Relaxed structures: BaMgSnAs2

Films of BaMgSnAs2 with (100) faces were cut to different thicknesses. Each has the bulk's composition, and bare surfaces. Indices refer to the conventional cell of the ordered crystal (Cmc21). The in-plane lattice was held at the bulk's, and all atoms relaxed.

The (100) surface of BaMgSnAs2 (Cmc21), 4.5 Å film, relaxed in PBEsol:
20
Lattice="16.9242 0 0 0 7.1518 0 0 0 15.2712" pbc="T T F"
Mg 15.472 1.016 6.402
Ba 5.459 3.136 6.406
Mg 1.452 4.592 6.402
Ba 11.466 6.712 6.406
As 0.884 0.009 6.587
As 16.04 3.585 6.587
Sn 9.108 2.234 6.813
Sn 7.816 5.81 6.813
As 11.419 3.531 7.11
As 5.505 7.107 7.11
As 2.957 3.531 8.162
As 13.967 7.107 8.162
Sn 0.646 2.234 8.458
Sn 16.278 5.81 8.458
As 9.347 0.009 8.684
As 7.578 3.585 8.684
Mg 7.01 1.016 8.87
Ba 13.921 3.136 8.865
Mg 9.914 4.592 8.87
Ba 3.004 6.712 8.865

The (100) surface of BaMgSnAs2 (Cmc21), 6.8 Å film, relaxed in PBEsol:
30
Lattice="16.9242 0 0 0 7.1518 0 0 0 17.5419" pbc="T T F"
Sn 8.823 2.778 6.215
Sn 8.101 6.354 6.215
As 11.356 3.259 6.533
Ba 5.496 3.379 6.519
As 5.569 6.834 6.533
Ba 11.429 6.955 6.519
As 16.06 3.508 6.645
As 0.864 7.084 6.645
Mg 15.486 0.979 6.762
Mg 1.439 4.555 6.762
Mg 6.814 0.451 8.771
Sn 0.502 2.186 8.771
As 7.579 3.063 8.771
As 2.919 3.502 8.771
Ba 13.614 3.5 8.771
Mg 10.111 4.027 8.771
Sn 16.422 5.762 8.771
As 9.346 6.639 8.771
Ba 3.31 7.076 8.771
As 14.006 7.078 8.771
Mg 15.486 0.979 10.78
Mg 1.439 4.555 10.78
As 16.06 3.508 10.897
As 0.864 7.084 10.897
As 11.356 3.259 11.009
Ba 5.496 3.379 11.023
As 5.569 6.834 11.009
Ba 11.429 6.955 11.023
Sn 8.823 2.778 11.327
Sn 8.101 6.354 11.327

The (100) surface of BaMgSnAs2 (Cmc21), 9.1 Å film, relaxed in PBEsol:
40
Lattice="16.9242 0 0 0 7.1518 0 0 0 19.8125" pbc="T T F"
Ba 5.421 3.149 6.436
Ba 11.503 6.725 6.436
As 0.855 0.007 6.579
Mg 15.45 1.063 6.581
As 16.069 3.583 6.579
Mg 1.474 4.639 6.581
Sn 9.014 2.128 6.682
Sn 7.91 5.704 6.682
As 11.311 3.461 6.819
As 5.613 7.037 6.819
As 13.949 0.099 8.497
As 2.976 3.675 8.497
Sn 0.546 2.217 8.569
As 7.613 3.441 8.635
Sn 16.378 5.793 8.569
As 9.311 7.017 8.635
Ba 13.726 3.546 8.813
Ba 3.198 7.122 8.813
Mg 6.837 0.741 8.974
Mg 10.087 4.317 8.974
Mg 15.299 0.741 10.839
Mg 1.625 4.317 10.839
Ba 5.264 3.546 10.999
Ba 11.66 7.122 10.999
Sn 9.008 2.217 11.243
As 16.075 3.441 11.178
Sn 7.916 5.793 11.243
As 0.849 7.017 11.178
As 5.487 0.099 11.315
As 11.438 3.675 11.315
As 2.849 3.461 12.993
As 14.075 7.037 12.993
Sn 0.552 2.128 13.131
Sn 16.373 5.704 13.131
As 9.317 0.007 13.234
Mg 6.988 1.063 13.232
As 7.607 3.583 13.234
Mg 9.936 4.639 13.232
Ba 13.883 3.149 13.377
Ba 3.041 6.725 13.377
